Relaxed structures: LaYCN2O2

In LaYCN2O2, every Y atom was replaced by Sc or Lu. Each began in the structure of LaYCN2O2, and the atoms and the lattice relaxed within its symmetry.

LaYCN2O2 (P3m1), relaxed in WC (Quantum ESPRESSO):
{"group": "P3m1", "cell": {"a": 3.839, "c": 8.244}, "sites": [["C", "1a", 0, 0, 0.674], ["La", "1b", "1/3", "2/3", 0.0013], ["N", "1a", 0, 0, 0.5242], ["N", "1a", 0, 0, 0.8242], ["O", "1b", "1/3", "2/3", 0.2946], ["O", "1c", "2/3", "1/3", 0.0895], ["Y", "1c", "2/3", "1/3", 0.3603]]}

LaYCN2O2 (P3m1), relaxed in mBEEF (VASP):
{"group": "P3m1", "cell": {"a": 3.859, "c": 8.308}, "sites": [["C", "1a", 0, 0, 0.6742], ["La", "1b", "1/3", "2/3", 0.0032], ["N", "1a", 0, 0, 0.5264], ["N", "1a", 0, 0, 0.8218], ["O", "1b", "1/3", "2/3", 0.2935], ["O", "1c", "2/3", "1/3", 0.0885], ["Y", "1c", "2/3", "1/3", 0.3605]]}

LaScCN2O2 (P3m1), relaxed in PBEsol (VASP):
{"group": "P3m1", "cell": {"a": 3.731, "c": 8.088}, "sites": [["C", "1a", 0, 0, 0.6677], ["La", "1b", "1/3", "2/3", 0.003], ["N", "1a", 0, 0, 0.5158], ["N", "1a", 0, 0, 0.8213], ["O", "1b", "1/3", "2/3", 0.3022], ["O", "1c", "2/3", "1/3", 0.1026], ["Sc", "1c", "2/3", "1/3", 0.3555]]}

LaScCN2O2 (P3m1), relaxed in r2SCAN (VASP):
{"group": "P3m1", "cell": {"a": 3.75, "c": 8.16}, "sites": [["C", "1a", 0, 0, 0.6675], ["La", "1b", "1/3", "2/3", 0.0029], ["N", "1a", 0, 0, 0.5176], ["N", "1a", 0, 0, 0.8192], ["O", "1b", "1/3", "2/3", 0.3023], ["O", "1c", "2/3", "1/3", 0.1025], ["Sc", "1c", "2/3", "1/3", 0.3562]]}

LaScCN2O2 (P3m1), relaxed in WC (Quantum ESPRESSO):
{"group": "P3m1", "cell": {"a": 3.736, "c": 8.096}, "sites": [["C", "1a", 0, 0, 0.6674], ["La", "1b", "1/3", "2/3", 0.0028], ["N", "1a", 0, 0, 0.5156], ["N", "1a", 0, 0, 0.8211], ["O", "1b", "1/3", "2/3", 0.3027], ["O", "1c", "2/3", "1/3", 0.1032], ["Sc", "1c", "2/3", "1/3", 0.3553]]}

LaScCN2O2 (P3m1), relaxed in mBEEF (VASP):
{"group": "P3m1", "cell": {"a": 3.752, "c": 8.178}, "sites": [["C", "1a", 0, 0, 0.6671], ["La", "1b", "1/3", "2/3", 0.0056], ["N", "1a", 0, 0, 0.5173], ["N", "1a", 0, 0, 0.8173], ["O", "1b", "1/3", "2/3", 0.3011], ["O", "1c", "2/3", "1/3", 0.1], ["Sc", "1c", "2/3", "1/3", 0.3597]]}

LaLuCN2O2 (P3m1), relaxed in PBEsol (VASP):
{"group": "P3m1", "cell": {"a": 3.797, "c": 8.202}, "sites": [["C", "1a", 0, 0, 0.6721], ["La", "1b", "1/3", "2/3", 0.0019], ["Lu", "1c", "2/3", "1/3", 0.3595], ["N", "1a", 0, 0, 0.5217], ["N", "1a", 0, 0, 0.8231], ["O", "1b", "1/3", "2/3", 0.2969], ["O", "1c", "2/3", "1/3", 0.0928]]}

LaLuCN2O2 (P3m1), relaxed in r2SCAN (VASP):
{"group": "P3m1", "cell": {"a": 3.817, "c": 8.269}, "sites": [["C", "1a", 0, 0, 0.6716], ["La", "1b", "1/3", "2/3", 0.002], ["Lu", "1c", "2/3", "1/3", 0.3603], ["N", "1a", 0, 0, 0.523], ["N", "1a", 0, 0, 0.8207], ["O", "1b", "1/3", "2/3", 0.2974], ["O", "1c", "2/3", "1/3", 0.0931]]}

LaLuCN2O2 (P3m1), relaxed in mBEEF (VASP):
{"group": "P3m1", "cell": {"a": 3.814, "c": 8.259}, "sites": [["C", "1a", 0, 0, 0.6721], ["La", "1b", "1/3", "2/3", 0.0037], ["Lu", "1c", "2/3", "1/3", 0.3589], ["N", "1a", 0, 0, 0.5235], ["N", "1a", 0, 0, 0.8208], ["O", "1b", "1/3", "2/3", 0.2963], ["O", "1c", "2/3", "1/3", 0.0928]]}

LaScCN2O2 (P3m1), held on the lattice of LaYCN2O2, relaxed in HSE06 (VASP):
{"group": "P3m1", "cell": {"a": 3.852, "c": 8.279}, "sites": [["C", "1a", 0, 0, 0.6702], ["La", "1b", "1/3", "2/3", 0.0042], ["N", "1a", 0, 0, 0.5226], ["N", "1a", 0, 0, 0.8202], ["O", "1b", "1/3", "2/3", 0.2988], ["O", "1c", "2/3", "1/3", 0.1017], ["Sc", "1c", "2/3", "1/3", 0.3504]]}

LaScCN2O2 (P3m1), held on the lattice of LaYCN2O2, relaxed in PBEsol (VASP):
{"group": "P3m1", "cell": {"a": 3.832, "c": 8.233}, "sites": [["C", "1a", 0, 0, 0.6699], ["La", "1b", "1/3", "2/3", 0.0042], ["N", "1a", 0, 0, 0.5202], ["N", "1a", 0, 0, 0.8219], ["O", "1b", "1/3", "2/3", 0.2991], ["O", "1c", "2/3", "1/3", 0.1019], ["Sc", "1c", "2/3", "1/3", 0.351]]}

LaScCN2O2 (P3m1), held on the lattice of LaYCN2O2, relaxed in r2SCAN (VASP):
{"group": "P3m1", "cell": {"a": 3.855, "c": 8.306}, "sites": [["C", "1a", 0, 0, 0.6697], ["La", "1b", "1/3", "2/3", 0.004], ["N", "1a", 0, 0, 0.5219], ["N", "1a", 0, 0, 0.8198], ["O", "1b", "1/3", "2/3", 0.2993], ["O", "1c", "2/3", "1/3", 0.1019], ["Sc", "1c", "2/3", "1/3", 0.3516]]}

LaScCN2O2 (P3m1), held on the lattice of LaYCN2O2, relaxed in mBEEF (VASP):
{"group": "P3m1", "cell": {"a": 3.859, "c": 8.308}, "sites": [["C", "1a", 0, 0, 0.6696], ["La", "1b", "1/3", "2/3", 0.0066], ["N", "1a", 0, 0, 0.5217], ["N", "1a", 0, 0, 0.8186], ["O", "1b", "1/3", "2/3", 0.2982], ["O", "1c", "2/3", "1/3", 0.0996], ["Sc", "1c", "2/3", "1/3", 0.3539]]}
